Al3B3N5As (P3m1)

This crystal was derived from Al3B3N5P (P3m1; itself made from BN by substitution) by replacing P by As.

How was it computed?
The geometry is from rev-vdW-DF2 (VASP, 520 eV cutoff) under symmetry constraints.

Computing times, on virtual CPUs of a shared server
Method | k-points | One run
rev-vdW-DF2 (VASP) | 13×13×2 | 2.5 min on 1 CPU
SCAN (VASP) | 13×13×2 | 6.5 min on 1 CPU
HSE06 (VASP) | 7×7×1 | 8.3 min on 4 CPUs
One run is the wall time to compute the 12-atom cell from scratch, at fixed geometry with those k-points, plus any analysis of its bands, orbitals and charges, which differs between methods.

An atom moved by 1.1 Å as the cell relaxed, so its bonds may not be those that it was built with. A machine-learned potential finds that this structure, once disturbed, distorts and gains at least 100 meV per atom. The density of states is a broadened average over interpolated bands, and can be 20% or more from the value at the Fermi level itself.

Where are the atoms?
{"space_group": "P3m1 (No. 156)", "abc_angstrom": [2.873, 2.873, 17.452], "angles": [90, 90, 120], "sites": [["B", "1c", 0.6667, 0.3333, 0.9858], ["B", "1a", 0, 0, 0.2537], ["B", "1c", 0.6667, 0.3333, 0.6283], ["N", "1a", 0, 0, 0.9849], ["N", "1a", 0, 0, 0.3346], ["N", "1b", 0.3333, 0.6667, 0.4662], ["N", "1a", 0, 0, 0.637], ["N", "1b", 0.3333, 0.6667, 0.8076], ["Al", "1c", 0.6667, 0.3333, 0.3862], ["Al", "1a", 0, 0, 0.522], ["Al", "1a", 0, 0, 0.8161], ["As", "1b", 0.3333, 0.6667, 0.1774]]}

What does the calculation predict?
Formation energy (eV/atom): rev-vdW-DF2 gives −0.559
Volume per atom (Å³): rev-vdW-DF2 gives 10.40
Density of states within 0.4 eV of E_F (states/eV per atom): rev-vdW-DF2 gives 0.10

It has no band gap in rev-vdW-DF2, and the states at the Fermi level are mainly N p, B p and As p.